Relaxed structures: Ba2Sr2Se3Te

Hydrostatic pressure was applied to Ba2Sr2Se3Te. The atoms and the lattice relaxed at each pressure.

Ba2Sr2Se3Te (I4/mmm), at 2 GPa, relaxed in HSE06 (VASP):
{"group": "I4/mmm", "cell": {"a": 6.509, "c": 12.865}, "sites": [["Ba", "4c", 0, 0.5, 0], ["Se", "2b", 0, 0, 0.5], ["Se", "4d", 0, 0.5, 0.25], ["Sr", "4e", 0, 0, 0.2584], ["Te", "2a", 0, 0, 0]]}

Ba2Sr2Se3Te (I4/mmm), at 2 GPa, relaxed in PBEsol (GPAW):
{"group": "I4/mmm", "cell": {"a": 6.441, "c": 12.739}, "sites": [["Ba", "4c", 0, 0.5, 0], ["Se", "2b", 0, 0, 0.5], ["Se", "4d", 0, 0.5, 0.25], ["Sr", "4e", 0, 0, 0.2581], ["Te", "2a", 0, 0, 0]]}

Ba2Sr2Se3Te (I4/mmm), at 2 GPa, relaxed in r2SCAN (VASP):
{"group": "I4/mmm", "cell": {"a": 6.524, "c": 12.894}, "sites": [["Ba", "4c", 0, 0.5, 0], ["Se", "2b", 0, 0, 0.5], ["Se", "4d", 0, 0.5, 0.25], ["Sr", "4e", 0, 0, 0.2584], ["Te", "2a", 0, 0, 0]]}

Ba2Sr2Se3Te (I4/mmm), at 4 GPa, relaxed in HSE06 (VASP):
{"group": "I4/mmm", "cell": {"a": 6.421, "c": 12.702}, "sites": [["Ba", "4c", 0, 0.5, 0], ["Se", "2b", 0, 0, 0.5], ["Se", "4d", 0, 0.5, 0.25], ["Sr", "4e", 0, 0, 0.2582], ["Te", "2a", 0, 0, 0]]}

Ba2Sr2Se3Te (I4/mmm), at 4 GPa, relaxed in PBEsol (GPAW):
{"group": "I4/mmm", "cell": {"a": 6.358, "c": 12.584}, "sites": [["Ba", "4c", 0, 0.5, 0], ["Se", "2b", 0, 0, 0.5], ["Se", "4d", 0, 0.5, 0.25], ["Sr", "4e", 0, 0, 0.258], ["Te", "2a", 0, 0, 0]]}

Ba2Sr2Se3Te (I4/mmm), at 4 GPa, relaxed in r2SCAN (VASP):
{"group": "I4/mmm", "cell": {"a": 6.437, "c": 12.733}, "sites": [["Ba", "4c", 0, 0.5, 0], ["Se", "2b", 0, 0, 0.5], ["Se", "4d", 0, 0.5, 0.25], ["Sr", "4e", 0, 0, 0.2582], ["Te", "2a", 0, 0, 0]]}

Ba2Sr2Se3Te (I4/mmm), at 6 GPa, relaxed in HSE06 (VASP):
{"group": "I4/mmm", "cell": {"a": 6.347, "c": 12.562}, "sites": [["Ba", "4c", 0, 0.5, 0], ["Se", "2b", 0, 0, 0.5], ["Se", "4d", 0, 0.5, 0.25], ["Sr", "4e", 0, 0, 0.2581], ["Te", "2a", 0, 0, 0]]}

Ba2Sr2Se3Te (I4/mmm), at 6 GPa, relaxed in PBEsol (GPAW):
{"group": "I4/mmm", "cell": {"a": 6.287, "c": 12.45}, "sites": [["Ba", "4c", 0, 0.5, 0], ["Se", "2b", 0, 0, 0.5], ["Se", "4d", 0, 0.5, 0.25], ["Sr", "4e", 0, 0, 0.2579], ["Te", "2a", 0, 0, 0]]}

Ba2Sr2Se3Te (I4/mmm), at 6 GPa, relaxed in r2SCAN (VASP):
{"group": "I4/mmm", "cell": {"a": 6.363, "c": 12.594}, "sites": [["Ba", "4c", 0, 0.5, 0], ["Se", "2b", 0, 0, 0.5], ["Se", "4d", 0, 0.5, 0.25], ["Sr", "4e", 0, 0, 0.2581], ["Te", "2a", 0, 0, 0]]}

Ba2Sr2Se3Te (I4/mmm), at 8 GPa, relaxed in HSE06 (VASP):
{"group": "I4/mmm", "cell": {"a": 6.282, "c": 12.442}, "sites": [["Ba", "4c", 0, 0.5, 0], ["Se", "2b", 0, 0, 0.5], ["Se", "4d", 0, 0.5, 0.25], ["Sr", "4e", 0, 0, 0.258], ["Te", "2a", 0, 0, 0]]}

Ba2Sr2Se3Te (I4/mmm), at 8 GPa, relaxed in PBEsol (GPAW):
{"group": "I4/mmm", "cell": {"a": 6.224, "c": 12.332}, "sites": [["Ba", "4c", 0, 0.5, 0], ["Se", "2b", 0, 0, 0.5], ["Se", "4d", 0, 0.5, 0.25], ["Sr", "4e", 0, 0, 0.2578], ["Te", "2a", 0, 0, 0]]}

Ba2Sr2Se3Te (I4/mmm), at 8 GPa, relaxed in r2SCAN (VASP):
{"group": "I4/mmm", "cell": {"a": 6.298, "c": 12.473}, "sites": [["Ba", "4c", 0, 0.5, 0], ["Se", "2b", 0, 0, 0.5], ["Se", "4d", 0, 0.5, 0.25], ["Sr", "4e", 0, 0, 0.258], ["Te", "2a", 0, 0, 0]]}
